Relaxed structures: Zr4Ti3N7

In Zr4Ti3N7, one Ti atom in 6 (site 2 of 2) was replaced by Fe, Mo or Bi. All runs used one cell of 28 atoms, in which the atoms and the lattice relaxed.

Zr4Ti3N7 (P-1), relaxed in r2SCAN:
{"group": "P-1", "cell": {"a": 3.137, "b": 7.056, "c": 7.704, "alpha": 68.47, "beta": 89.98, "gamma": 77.16}, "sites": [["N", "1f", 0.5, 0, 0.5], ["N", "2i", 0.0715, 0.8573, 0.2012], ["N", "2i", 0.2157, 0.5682, 0.6537], ["N", "2i", 0.3527, 0.295, 0.0586], ["Ti", "1d", 0.5, 0, 0], ["Ti", "2i", 0.2106, 0.5789, 0.1389], ["Zr", "2i", 0.074, 0.8518, 0.7254], ["Zr", "2i", 0.3561, 0.2877, 0.576]]}

Zr4Ti3N7 (P-1), relaxed in PBEsol:
{"group": "P-1", "cell": {"a": 3.114, "b": 7.003, "c": 7.649, "alpha": 68.48, "beta": 89.98, "gamma": 77.17}, "sites": [["N", "1f", 0.5, 0, 0.5], ["N", "2i", 0.0718, 0.8567, 0.2005], ["N", "2i", 0.216, 0.5677, 0.6542], ["N", "2i", 0.3526, 0.2952, 0.058], ["Ti", "1d", 0.5, 0, 0], ["Ti", "2i", 0.2113, 0.5773, 0.1392], ["Zr", "2i", 0.0737, 0.8525, 0.7251], ["Zr", "2i", 0.3564, 0.2873, 0.5756]]}

Zr4Ti3N7 (P-1), relaxed in HSE06:
{"group": "P-1", "cell": {"a": 3.116, "b": 7.017, "c": 7.665, "alpha": 68.42, "beta": 89.96, "gamma": 77.18}, "sites": [["N", "1f", 0.5, 0, 0.5], ["N", "2i", 0.0718, 0.8569, 0.2009], ["N", "2i", 0.2156, 0.5683, 0.655], ["N", "2i", 0.3521, 0.2962, 0.0579], ["Ti", "1d", 0.5, 0, 0], ["Ti", "2i", 0.2099, 0.5805, 0.1397], ["Zr", "2i", 0.0733, 0.8531, 0.7258], ["Zr", "2i", 0.3559, 0.2882, 0.5749]]}

Zr4Ti3N7 (P-1), relaxed in HISS:
{"group": "P-1", "cell": {"a": 3.109, "b": 7.003, "c": 7.648, "alpha": 68.39, "beta": 89.96, "gamma": 77.19}, "sites": [["N", "1f", 0.5, 0, 0.5], ["N", "2i", 0.0718, 0.8569, 0.2011], ["N", "2i", 0.2154, 0.5685, 0.6554], ["N", "2i", 0.3519, 0.2966, 0.0578], ["Ti", "1d", 0.5, 0, 0], ["Ti", "2i", 0.2095, 0.5816, 0.1399], ["Zr", "2i", 0.0731, 0.8533, 0.7265], ["Zr", "2i", 0.3556, 0.2887, 0.5744]]}

Fe substituting for Ti (site 2 of 2) in Zr4Ti3N7 (P-1), 1 in 6, spin-polarized, relaxed in r2SCAN:
28
Lattice="-0.0025 -6.2937 -0.0005 6.8835 -1.5707 -0.01 3.9759 1.5756 7.1235" pbc="T T T"
Ti 6.882 -6.29 -0.002
Ti 6.816 -3.143 -0.011
N 4.682 -6.249 0.434
N 4.667 -3.185 0.436
Ti 2.479 -6.297 0.979
Ti 2.519 -3.148 0.979
N 7.274 -4.728 1.414
N 7.271 -1.557 1.418
Zr 5.05 -1.57 1.913
Zr 5.061 -4.723 2.005
N 2.895 -4.718 2.474
N 2.898 -1.572 2.482
Zr 7.623 -6.292 3.017
Zr 7.612 -3.143 2.951
N 5.423 -3.135 3.571
N 5.421 -0.01 3.567
Zr 3.217 -3.153 4.122
Zr 3.221 0.011 4.121
N 7.966 -4.669 4.599
N 7.953 -1.615 4.604
Zr 5.861 -4.728 5.171
Zr 5.817 -1.564 5.166
N 3.661 -4.717 5.669
N 3.58 -1.573 5.687
Fe 8.417 0.011 6.111
Ti 8.364 -3.14 6.151
N 6.173 -3.147 6.7
N 6.101 0.002 6.721

Fe substituting for Ti (site 2 of 2) in Zr4Ti3N7 (P-1), 1 in 6, spin-polarized, relaxed in PBEsol:
28
Lattice="-0.0038 -6.2446 -0.0003 6.8342 -1.557 -0.015 3.9427 1.5639 7.0645" pbc="T T T"
Ti 6.821 -6.239 -0.01
N 4.642 -6.201 0.414
N 4.619 -3.157 0.419
Ti 2.469 -6.247 0.975
Ti 2.499 -3.122 0.973
N 7.221 -4.689 1.393
N 7.217 -1.544 1.396
Zr 5.008 -1.556 1.892
Zr 5.025 -4.683 1.985
N 2.869 -4.681 2.448
N 2.87 -1.558 2.455
Zr 7.551 -3.116 2.925
Zr 7.561 -6.241 2.997
N 5.382 -3.109 3.536
N 5.377 -0.008 3.533
Zr 3.193 -3.125 4.08
Zr 3.194 0.012 4.083
N 7.901 -4.634 4.566
N 7.89 -1.6 4.568
Zr 5.809 -4.692 5.126
Zr 5.771 -1.549 5.12
N 3.636 -4.678 5.626
N 3.543 -1.558 5.645
Ti 8.282 -3.114 6.087
Fe 8.451 -0.004 6.07
N 6.117 -3.12 6.65
N 6.038 0.002 6.673
Ti 10.702 -1.551 7.048

Fe substituting for Ti (site 2 of 2) in Zr4Ti3N7 (P-1), 1 in 6, spin-polarized, relaxed in HSE06:
28
Lattice="-0.002 -6.2515 0.0054 6.855 -1.5607 -0.0114 3.9562 1.5581 7.0945" pbc="T T T"
Ti 0.032 -4.689 0.019
N 4.661 -6.217 0.427
N 4.658 -3.17 0.44
Ti 2.434 -6.254 0.988
Ti 2.501 -3.138 0.993
N 7.244 -4.696 1.403
N 7.238 -1.548 1.403
Zr 5.043 -1.571 1.915
Zr 5.042 -4.706 2.011
N 2.882 -4.687 2.455
N 2.892 -1.573 2.47
Zr 7.58 -3.12 2.934
Zr 7.593 -6.253 3.008
N 5.399 -3.127 3.561
N 5.41 -0.019 3.554
Zr 3.206 -3.138 4.111
Zr 3.22 0.002 4.084
N 7.935 -4.627 4.573
N 7.921 -1.59 4.607
Zr 5.842 -4.7 5.146
Zr 5.761 -1.564 5.142
N 3.645 -4.697 5.652
N 3.556 -1.57 5.673
Ti 8.355 -3.108 6.121
Fe 8.302 0.041 6.086
N 6.155 -3.136 6.679
N 6.073 -0.005 6.7
Ti 10.749 -1.572 7.08

Fe substituting for Ti (site 2 of 2) in Zr4Ti3N7 (P-1), 1 in 6, spin-polarized, relaxed in HISS (doubtful: the cells may be in different spin or electronic states, so their differences needn't come from the stated change):
28
Lattice="-0.0115 -6.2813 -0.0214 6.9013 -1.5578 -0.014 3.9911 1.6018 7.1313" pbc="T T T"
N 4.692 -6.238 0.427
N 4.704 -3.16 0.492
Ti 2.483 -6.291 0.993
Ti 2.521 -3.13 0.961
N 7.252 -4.656 1.433
N 7.235 -1.52 1.427
Zr 5.045 -1.561 1.949
Zr 5.059 -4.722 2.003
N 2.882 -4.689 2.436
N 2.903 -1.576 2.524
Zr 7.655 -3.091 2.938
Zr 7.624 -6.269 3.021
N 5.452 -3.117 3.553
N 5.437 0.015 3.564
Zr 3.209 -3.16 4.11
Zr 3.257 0.025 4.093
N 7.985 -4.632 4.548
N 7.996 -1.588 4.626
Zr 5.882 -4.688 5.137
Zr 5.826 -1.517 5.122
N 3.68 -4.714 5.627
N 3.622 -1.593 5.662
Ti 8.36 -3.085 6.132
Fe 8.399 0.085 6.154
N 6.177 -3.108 6.642
N 6.143 0.033 6.708
Ti 4.012 -3.107 7.113
Ti 10.835 -1.525 7.091

Mo substituting for Ti (site 2 of 2) in Zr4Ti3N7 (P-1), 1 in 6, relaxed in r2SCAN:
28
Lattice="-0.0052 -6.3055 -0.003 6.8822 -1.5707 -0.0004 3.9868 1.583 7.1187" pbc="T T T"
Ti 0.036 -4.705 0.018
N 4.685 -6.259 0.422
N 4.677 -3.198 0.44
Ti 2.467 -6.284 0.984
Ti 2.525 -3.163 0.977
N 7.287 -4.731 1.431
N 7.28 -1.556 1.438
Zr 5.058 -1.569 1.902
Zr 5.065 -4.732 1.997
N 2.896 -4.724 2.473
N 2.91 -1.568 2.485
Zr 7.626 -6.301 3.048
Zr 7.62 -3.149 2.963
N 5.416 -3.136 3.563
N 5.42 -0.004 3.558
Zr 3.215 -3.162 4.123
Zr 3.225 0.024 4.131
N 7.959 -4.649 4.617
N 7.95 -1.66 4.598
Zr 5.848 -4.729 5.171
Zr 5.814 -1.559 5.167
N 3.671 -4.711 5.69
N 3.583 -1.574 5.679
Ti 8.364 -3.129 6.148
Mo 8.369 -0.02 6.059
N 6.19 -3.146 6.695
N 6.144 0.011 6.726
Ti 10.799 -1.567 7.112

Mo substituting for Ti (site 2 of 2) in Zr4Ti3N7 (P-1), 1 in 6, relaxed in PBEsol:
28
Lattice="-0.0013 -6.251 -0.0013 6.8324 -1.5613 0.0017 3.9582 1.5651 7.0729" pbc="T T T"
Ti 0.033 -4.671 0.012
N 4.657 -6.212 0.424
N 4.648 -3.166 0.42
Ti 2.47 -6.241 0.981
Ti 2.522 -3.13 0.974
N 7.243 -4.692 1.418
N 7.235 -1.55 1.425
Zr 5.029 -1.559 1.907
Zr 5.031 -4.693 1.979
N 2.875 -4.687 2.452
N 2.889 -1.558 2.459
Zr 7.57 -6.247 3.023
Zr 7.566 -3.125 2.961
N 5.381 -3.115 3.541
N 5.385 -0.007 3.536
Zr 3.201 -3.133 4.087
Zr 3.212 0.012 4.093
N 7.901 -4.627 4.594
N 7.902 -1.623 4.594
Zr 5.791 -4.691 5.134
Zr 5.767 -1.553 5.132
N 3.617 -4.678 5.659
N 3.553 -1.567 5.652
Ti 8.294 -3.139 6.099
Mo 8.292 0.001 6.052
N 6.148 -3.125 6.66
N 6.102 0.006 6.685
Ti 10.735 -1.565 7.073

Mo substituting for Ti (site 2 of 2) in Zr4Ti3N7 (P-1), 1 in 6, relaxed in HSE06:
28
Lattice="-0.0061 -6.2672 -0.0033 6.8476 -1.5601 -0.001 3.9666 1.5744 7.0816" pbc="T T T"
Ti 0.033 -4.685 0.018
N 4.655 -6.21 0.42
N 4.652 -3.188 0.449
Ti 2.447 -6.245 0.974
Ti 2.532 -3.143 0.965
N 7.254 -4.706 1.417
N 7.247 -1.544 1.426
Zr 5.037 -1.557 1.888
Zr 5.039 -4.705 1.998
N 2.875 -4.692 2.455
N 2.897 -1.558 2.471
Zr 7.58 -3.127 2.938
Zr 7.583 -6.265 3.036
N 5.388 -3.116 3.546
N 5.394 -0.005 3.539
Zr 3.198 -3.141 4.103
Zr 3.211 0.027 4.108
N 7.923 -4.618 4.588
N 7.91 -1.658 4.569
Zr 5.828 -4.7 5.145
Zr 5.779 -1.548 5.144
N 3.66 -4.68 5.658
N 3.559 -1.562 5.653
Mo 8.324 -0.027 6.033
Ti 8.328 -3.095 6.112
N 6.166 -3.126 6.663
N 6.102 0.012 6.699
Ti 10.717 -1.547 7.068

Bi substituting for Ti (site 2 of 2) in Zr4Ti3N7 (P-1), 1 in 6, relaxed in r2SCAN:
28
Lattice="-0.0012 -6.4076 -0.0037 6.9801 -1.6006 -0.0168 4.0251 1.6069 7.2113" pbc="T T T"
Ti 0.075 -4.736 0.023
Ti 0.028 -1.697 0.019
N 4.807 -6.284 0.496
N 4.779 -3.324 0.505
Ti 2.426 -6.342 1.035
Ti 2.477 -3.292 1.037
N 7.345 -4.809 1.445
N 7.349 -1.587 1.42
Zr 5.129 -4.806 2.057
Zr 5.157 -1.602 2.051
N 2.943 -4.806 2.514
N 2.93 -1.591 2.469
Zr 7.733 -6.394 2.983
Zr 7.733 -3.203 2.971
N 5.526 -3.197 3.595
N 5.525 -0.001 3.624
Zr 3.295 -3.161 4.108
Zr 3.298 -0.014 4.099
N 8.082 -4.694 4.595
N 8.064 -1.701 4.584
Zr 5.874 -4.754 5.186
Zr 5.812 -1.627 5.198
N 3.733 -4.807 5.697
N 3.618 -1.592 5.742
Ti 8.554 -3.204 6.217
Bi 8.424 0 6.233
N 6.261 -3.204 6.769
N 6.079 0.01 6.802

Bi substituting for Ti (site 2 of 2) in Zr4Ti3N7 (P-1), 1 in 6, relaxed in PBEsol:
28
Lattice="-0.0023 -6.3586 -0.0035 6.9269 -1.5871 -0.0171 3.9944 1.595 7.1588" pbc="T T T"
Ti 0.074 -4.709 0.02
Ti 0.02 -1.674 0.018
N 4.765 -6.234 0.494
N 4.732 -3.297 0.502
Ti 2.422 -6.298 1.028
Ti 2.468 -3.26 1.029
N 7.297 -4.774 1.426
N 7.299 -1.572 1.403
Zr 5.097 -4.768 2.048
Zr 5.117 -1.588 2.033
N 2.906 -1.58 2.449
N 2.916 -4.768 2.491
Zr 7.667 -3.177 2.946
Zr 7.666 -6.346 2.967
N 5.483 -3.168 3.571
N 5.482 -0.003 3.598
Zr 3.274 -3.141 4.077
Zr 3.276 -0.013 4.07
N 8.022 -4.653 4.559
N 8 -1.69 4.553
Zr 5.829 -4.721 5.144
Zr 5.771 -1.612 5.161
N 3.706 -4.769 5.672
N 3.585 -1.581 5.703
Ti 8.468 -3.175 6.168
Bi 8.355 0.005 6.176
N 6.213 -3.178 6.725
N 6.034 0.008 6.765

Bi substituting for Ti (site 2 of 2) in Zr4Ti3N7 (P-1), 1 in 6, relaxed in HSE06:
28
Lattice="0.0006 -6.3686 -0.004 6.9513 -1.5929 -0.0208 4.0037 1.5963 7.1681" pbc="T T T"
Ti 0.064 -4.7 0.028
Ti 0.024 -1.698 0.019
N 4.796 -6.241 0.479
N 4.775 -3.315 0.489
Ti 2.392 -6.301 1.024
Ti 2.464 -3.273 1.046
N 7.308 -4.78 1.43
N 7.32 -1.58 1.406
Zr 5.145 -1.593 2.034
Zr 5.106 -4.778 2.053
N 2.922 -1.581 2.444
N 2.934 -4.779 2.491
Zr 7.7 -3.189 2.947
Zr 7.707 -6.35 2.96
N 5.501 -3.175 3.571
N 5.502 -0.005 3.602
Zr 3.277 -3.144 4.083
Zr 3.279 -0.012 4.063
N 8.045 -4.664 4.579
N 8.028 -1.699 4.561
Zr 5.847 -4.724 5.147
Zr 5.773 -1.618 5.172
N 3.712 -4.78 5.669
N 3.6 -1.581 5.701
Ti 8.558 -3.193 6.172
Bi 8.378 -0.011 6.189
N 6.228 -3.185 6.735
N 6.042 0.017 6.767
